Computed properties of SnGeC14 (Amm2)

This crystal was derived from GeSi7 (I-42m; itself made from Si by substitution) by replacing 50% of the Ge by Sn in an ordered pattern, then replacing Si by C.

Method
We optimised the atoms and lattice with plane-wave PBE in VASP, keeping the symmetry. We then ran the hybrid HSE06@PBE (GPAW) on the result. For comparison we relaxed it with the machine-learned potential SevenNet-0.

Computing times, on virtual CPUs of a shared server
Method | k-points | One run
PBE (VASP) | 4×5×5 | not given
HSE06@PBE (GPAW) | 2×3×3 | 2.1 min on 2 CPUs
SevenNet-0 | n/a | under 1 s on 1 CPU
One run is the wall time to compute the 16-atom cell from scratch, at fixed geometry with those k-points, plus any analysis of its bands, orbitals and charges, which differs between methods.

The formation energy's elemental references include diamond-cubic C.

Structure
The crystal is orthorhombic (Amm2). Its primitive cell in POSCAR format:
SnGeC14
1.0
3.9386 3.9386 0
-1.9686 1.9686 3.8816
1.9686 -1.9686 3.8816
C Sn Ge
14 1 1
Direct
0 0.5635 0.1499
0.5 0.0852 0.6517
0 0.4962 0.4962
0.5 0.0035 0.0035
0 0.1499 0.5635
0.5 0.6517 0.0852
0.2531 0.497 0.0031
0.7469 0.0031 0.497
0.2955 0.1414 0.1414
0.7807 0.6334 0.6334
0.2531 0.0031 0.497
0.7469 0.497 0.0031
0.2193 0.6334 0.6334
0.7045 0.1414 0.1414
0 0 0
0.5 0.5002 0.5002

Properties
Property | PBE | HSE06@PBE | SevenNet-0
Band gap (eV) | 1.85 | 2.87 | n/a
Formation energy (eV/atom) | 0.852 | n/a | 0.804
Volume per atom (Å³) | 7.52 | n/a | 7.06
Bulk modulus (GPa) | n/a | n/a | 331

In PBE the gap is nearly direct; the valence edge is mainly C p; the conduction edge is mainly C p and C s.

Stability
At 0 K, SevenNet-0 finds no imaginary vibration at the zone centre. In PBE it is unstable against its elements.